Relaxed structures: SnGeO4

Superlattices of SnGeO4 and ZrGeO4 were built with (001) interfaces. Each has n planes of Sn and then n of Zr, and n was varied. Indices refer to the conventional cell of the ordered crystal (Cmmm). On the tetragonal axes of the simpler crystal in which Ge and Sn aren't told apart, (001) is of the type {001}. Each stands free: its atoms and lattice relaxed, so the two kinds of layer share one in-plane lattice. The two pure crystals are given unstrained, in the same structure.

SnGeO4 (Cmmm), relaxed in HSE06 (VASP):
{"group": "Cmmm", "cell": {"a": 6.423, "b": 6.54, "c": 3.036}, "sites": [["Ge", "2c", 0, 0.5, 0.5], ["O", "4h", 0.2083, 0, 0.5], ["O", "4i", 0, 0.3169, 0], ["Sn", "2a", 0, 0, 0]]}

ZrSnGe2O8 (Cmmm), 1 + 1 superlattice, relaxed in HSE06 (VASP):
{"group": "Cmmm", "cell": {"a": 6.478, "b": 6.599, "c": 6.09}, "sites": [["Ge", "4l", 0, 0.5, 0.2513], ["O", "4i", 0, 0.3183, 0], ["O", "4j", 0, 0.3155, 0.5], ["O", "8o", 0.2112, 0, 0.2519], ["Sn", "2d", 0, 0, 0.5], ["Zr", "2a", 0, 0, 0]]}

ZrSnGe2O8 (Cmmm), 1 + 1 superlattice, relaxed in PBEsol (VASP):
{"group": "Cmmm", "cell": {"a": 6.51, "b": 6.617, "c": 6.114}, "sites": [["Ge", "4l", 0, 0.5, 0.2507], ["O", "4i", 0, 0.3174, 0], ["O", "4j", 0, 0.3154, 0.5], ["O", "8o", 0.2109, 0, 0.2504], ["Sn", "2d", 0, 0, 0.5], ["Zr", "2a", 0, 0, 0]]}

ZrSnGe2O8 (Cmmm), 1 + 1 superlattice, relaxed in r2SCAN (VASP):
{"group": "Cmmm", "cell": {"a": 6.495, "b": 6.613, "c": 6.112}, "sites": [["Ge", "4l", 0, 0.5, 0.2513], ["O", "4i", 0, 0.318, 0], ["O", "4j", 0, 0.3151, 0.5], ["O", "8o", 0.2114, 0, 0.2519], ["Sn", "2d", 0, 0, 0.5], ["Zr", "2a", 0, 0, 0]]}

ZrSnGe2O8 (Cmmm), 2 + 2 superlattice, relaxed in HSE06 (VASP):
{"group": "Cmmm", "cell": {"a": 6.472, "b": 6.604, "c": 12.184}, "sites": [["Ge", "2b", 0, 0.5, 0], ["Ge", "2c", 0, 0.5, 0.5], ["Ge", "4l", 0, 0.5, 0.2485], ["O", "4g", 0.2084, 0, 0], ["O", "4h", 0.2111, 0, 0.5], ["O", "8n", 0, 0.3164, 0.1241], ["O", "8n", 0, 0.3179, 0.3743], ["O", "8o", 0.2112, 0, 0.2479], ["Sn", "4k", 0, 0, 0.1239], ["Zr", "4k", 0, 0, 0.3737]]}

ZrSnGe2O8 (Cmmm), 2 + 2 superlattice, relaxed in PBEsol (VASP):
{"group": "Cmmm", "cell": {"a": 6.503, "b": 6.622, "c": 12.232}, "sites": [["Ge", "2b", 0, 0.5, 0], ["Ge", "2c", 0, 0.5, 0.5], ["Ge", "4l", 0, 0.5, 0.2509], ["O", "4g", 0.2102, 0, 0], ["O", "4h", 0.2083, 0, 0.5], ["O", "8n", 0, 0.3163, 0.3756], ["O", "8n", 0, 0.3169, 0.1253], ["O", "8o", 0.2109, 0, 0.251], ["Sn", "4k", 0, 0, 0.3757], ["Zr", "4k", 0, 0, 0.1258]]}

ZrSnGe2O8 (Cmmm), 2 + 2 superlattice, relaxed in r2SCAN (VASP):
{"group": "Cmmm", "cell": {"a": 6.489, "b": 6.617, "c": 12.228}, "sites": [["Ge", "2b", 0, 0.5, 0], ["Ge", "2c", 0, 0.5, 0.5], ["Ge", "4l", 0, 0.5, 0.2485], ["O", "4g", 0.2086, 0, 0], ["O", "4h", 0.2115, 0, 0.5], ["O", "8n", 0, 0.3161, 0.1241], ["O", "8n", 0, 0.3176, 0.3743], ["O", "8o", 0.2114, 0, 0.2479], ["Sn", "4k", 0, 0, 0.1239], ["Zr", "4k", 0, 0, 0.3738]]}

ZrGeO4 (Cmmm), relaxed in HSE06 (VASP):
{"group": "Cmmm", "cell": {"a": 6.505, "b": 6.665, "c": 3.059}, "sites": [["Ge", "2c", 0, 0.5, 0.5], ["O", "4h", 0.2114, 0, 0.5], ["O", "4i", 0, 0.3175, 0], ["Zr", "2a", 0, 0, 0]]}
